Relaxed structures: PdZn3

Films of PdZn3 with (100) faces were cut to different thicknesses. Each has the bulk's composition, and bare surfaces. The in-plane lattice was held at the bulk's, and all atoms relaxed.

PdZn3 (I4/mmm), relaxed in PBEsol:
{"group": "I4/mmm", "cell": {"a": 3.773, "c": 15.35}, "sites": [["Pd", "4e", 0, 0, 0.1239], ["Zn", "4c", 0, 0.5, 0], ["Zn", "4d", 0, 0.5, 0.25], ["Zn", "4e", 0, 0, 0.375]]}

PdZn3 (I4/mmm), relaxed in r2SCAN:
{"group": "I4/mmm", "cell": {"a": 3.785, "c": 15.483}, "sites": [["Pd", "4e", 0, 0, 0.124], ["Zn", "4c", 0, 0.5, 0], ["Zn", "4d", 0, 0.5, 0.25], ["Zn", "4e", 0, 0, 0.3751]]}

The (100) surface of PdZn3 (I4/mmm), 3.8 Å film, relaxed in PBEsol:
16
Lattice="15.3516 0 0 0 3.7727 0 0 0 14.8862" pbc="T T F"
Zn 0 0 5.83
Zn 1.753 1.886 6.053
Zn 13.599 1.886 6.053
Zn 4.226 0 6.679
Zn 7.676 0 6.67
Zn 11.126 0 6.679
Pd 5.932 1.886 7.159
Pd 9.42 1.886 7.159
Pd 1.744 0 7.727
Pd 13.608 0 7.727
Zn 0 1.886 8.216
Zn 3.45 1.886 8.207
Zn 11.902 1.886 8.207
Zn 5.923 0 8.833
Zn 9.428 0 8.833
Zn 7.676 1.886 9.057

The (100) surface of PdZn3 (I4/mmm), 5.7 Å film, relaxed in PBEsol:
24
Lattice="15.3516 0 0 0 3.7727 0 0 0 16.7725" pbc="T T F"
Zn 0 0 6.445
Zn 3.946 0 6.427
Zn 7.676 0 6.358
Zn 11.405 0 6.427
Zn 1.967 1.886 6.484
Zn 13.385 1.886 6.484
Pd 5.8 1.886 6.659
Pd 9.552 1.886 6.659
Pd 1.864 0 8.386
Zn 5.756 0 8.386
Zn 9.596 0 8.386
Pd 13.488 0 8.386
Zn 0 1.886 8.386
Zn 3.788 1.886 8.386
Zn 7.676 1.886 8.386
Zn 11.564 1.886 8.386
Pd 5.8 1.886 10.114
Pd 9.552 1.886 10.114
Zn 0 0 10.328
Zn 3.946 0 10.346
Zn 11.405 0 10.346
Zn 1.967 1.886 10.288
Zn 13.385 1.886 10.288
Zn 7.676 0 10.415

The (100) surface of PdZn3 (I4/mmm), 5.7 Å film, relaxed in r2SCAN:
24
Lattice="15.4816 0 0 0 3.7852 0 0 0 16.7725" pbc="T T F"
Zn 0 0 6.443
Zn 3.978 0 6.423
Zn 7.741 0 6.363
Zn 11.504 0 6.423
Zn 1.985 1.893 6.482
Zn 13.496 1.893 6.482
Pd 5.852 1.893 6.655
Pd 9.629 1.893 6.655
Pd 1.881 0 8.386
Zn 5.796 0 8.386
Zn 9.686 0 8.386
Pd 13.601 0 8.386
Zn 0 1.893 8.386
Zn 3.824 1.893 8.386
Zn 7.741 1.893 8.386
Zn 11.658 1.893 8.386
Pd 5.852 1.893 10.118
Pd 9.629 1.893 10.118
Zn 0 0 10.329
Zn 3.978 0 10.349
Zn 11.504 0 10.349
Zn 1.985 1.893 10.29
Zn 13.496 1.893 10.29
Zn 7.741 0 10.41

The (100) surface of PdZn3 (I4/mmm), 7.5 Å film, relaxed in PBEsol:
32
Lattice="15.3516 0 0 0 3.7727 0 0 0 18.6587" pbc="T T F"
Zn 0 0 6.437
Zn 7.676 0 6.429
Zn 3.977 0 6.484
Zn 11.375 0 6.484
Zn 1.986 1.886 6.468
Zn 13.366 1.886 6.468
Pd 5.848 1.886 6.722
Pd 9.504 1.886 6.722
Pd 1.918 0 8.332
Pd 13.434 0 8.332
Zn 0 1.886 8.276
Zn 3.849 1.886 8.379
Zn 11.502 1.886 8.379
Zn 5.777 0 8.483
Zn 9.574 0 8.483
Zn 7.676 1.886 8.501
Zn 0 0 10.158
Zn 1.899 1.886 10.175
Zn 13.453 1.886 10.175
Zn 3.826 0 10.279
Zn 11.525 0 10.279
Pd 5.758 1.886 10.327
Pd 9.593 1.886 10.327
Zn 7.676 0 10.382
Pd 1.828 0 11.937
Pd 13.524 0 11.937
Zn 5.69 0 12.191
Zn 9.661 0 12.191
Zn 0 1.886 12.23
Zn 3.699 1.886 12.175
Zn 7.676 1.886 12.222
Zn 11.652 1.886 12.175

The (100) surface of PdZn3 (I4/mmm), 7.5 Å film, relaxed in r2SCAN:
32
Lattice="15.4816 0 0 0 3.7852 0 0 0 18.6587" pbc="T T F"
Zn 0 0 6.441
Zn 7.741 0 6.439
Zn 4.013 0 6.487
Zn 11.468 0 6.487
Zn 2 1.893 6.471
Zn 13.481 1.893 6.471
Pd 5.905 1.893 6.718
Pd 9.577 1.893 6.718
Pd 1.945 0 8.323
Pd 13.537 0 8.323
Zn 0 1.893 8.268
Zn 3.891 1.893 8.376
Zn 11.591 1.893 8.376
Zn 5.829 0 8.486
Zn 9.652 0 8.486
Zn 7.741 1.893 8.513
Zn 0 0 10.146
Zn 1.912 1.893 10.172
Zn 13.57 1.893 10.172
Zn 3.85 0 10.283
Zn 11.631 0 10.283
Pd 5.796 1.893 10.336
Pd 9.686 1.893 10.336
Zn 7.741 0 10.391
Pd 1.836 0 11.94
Pd 13.646 0 11.94
Zn 5.741 0 12.188
Zn 9.741 0 12.188
Zn 0 1.893 12.22
Zn 3.728 1.893 12.172
Zn 7.741 1.893 12.218
Zn 11.754 1.893 12.172

The (100) surface of PdZn3 (I4/mmm), 9.4 Å film, relaxed in PBEsol:
40
Lattice="15.3516 0 0 0 3.7727 0 0 0 20.545" pbc="T T F"
Zn 7.676 0 6.395
Zn 0 0 6.468
Zn 3.931 0 6.482
Zn 11.421 0 6.482
Zn 1.962 1.886 6.505
Zn 13.39 1.886 6.505
Pd 5.792 1.886 6.66
Pd 9.56 1.886 6.66
Pd 1.869 0 8.418
Zn 5.773 0 8.413
Zn 9.579 0 8.413
Pd 13.482 0 8.418
Zn 0 1.886 8.354
Zn 3.816 1.886 8.377
Zn 7.676 1.886 8.405
Zn 11.536 1.886 8.377
Zn 0 0 10.272
Zn 3.824 0 10.272
Zn 7.676 0 10.272
Zn 11.528 0 10.272
Zn 1.935 1.886 10.272
Pd 5.754 1.886 10.272
Pd 9.598 1.886 10.272
Zn 13.417 1.886 10.272
Pd 1.869 0 12.127
Zn 5.773 0 12.132
Zn 9.579 0 12.132
Pd 13.482 0 12.127
Zn 7.676 1.886 12.14
Zn 0 1.886 12.191
Zn 3.816 1.886 12.168
Zn 11.536 1.886 12.168
Pd 5.792 1.886 13.885
Pd 9.56 1.886 13.885
Zn 1.962 1.886 14.04
Zn 13.39 1.886 14.04
Zn 0 0 14.077
Zn 3.931 0 14.063
Zn 11.421 0 14.063
Zn 7.676 0 14.15

The (100) surface of PdZn3 (I4/mmm), 9.4 Å film, relaxed in r2SCAN:
40
Lattice="15.4816 0 0 0 3.7852 0 0 0 20.545" pbc="T T F"
Zn 7.741 0 6.397
Zn 0 0 6.465
Zn 3.957 0 6.482
Zn 11.524 0 6.482
Zn 1.976 1.893 6.503
Zn 13.506 1.893 6.503
Pd 5.839 1.893 6.648
Pd 9.643 1.893 6.648
Zn 0 1.893 8.348
Pd 1.886 0 8.416
Zn 5.822 0 8.406
Zn 9.659 0 8.406
Pd 13.595 0 8.416
Zn 3.851 1.893 8.371
Zn 7.741 1.893 8.396
Zn 11.63 1.893 8.371
Zn 0 0 10.272
Zn 3.858 0 10.272
Zn 7.741 0 10.272
Zn 11.624 0 10.272
Zn 1.952 1.893 10.272
Pd 5.802 1.893 10.272
Pd 9.68 1.893 10.272
Zn 13.529 1.893 10.272
Pd 1.886 0 12.129
Zn 5.822 0 12.139
Zn 9.659 0 12.139
Pd 13.595 0 12.129
Zn 7.741 1.893 12.149
Zn 0 1.893 12.197
Zn 3.851 1.893 12.174
Zn 11.63 1.893 12.174
Pd 5.839 1.893 13.897
Pd 9.643 1.893 13.897
Zn 1.976 1.893 14.042
Zn 13.506 1.893 14.042
Zn 0 0 14.08
Zn 3.957 0 14.063
Zn 7.741 0 14.148
Zn 11.524 0 14.063
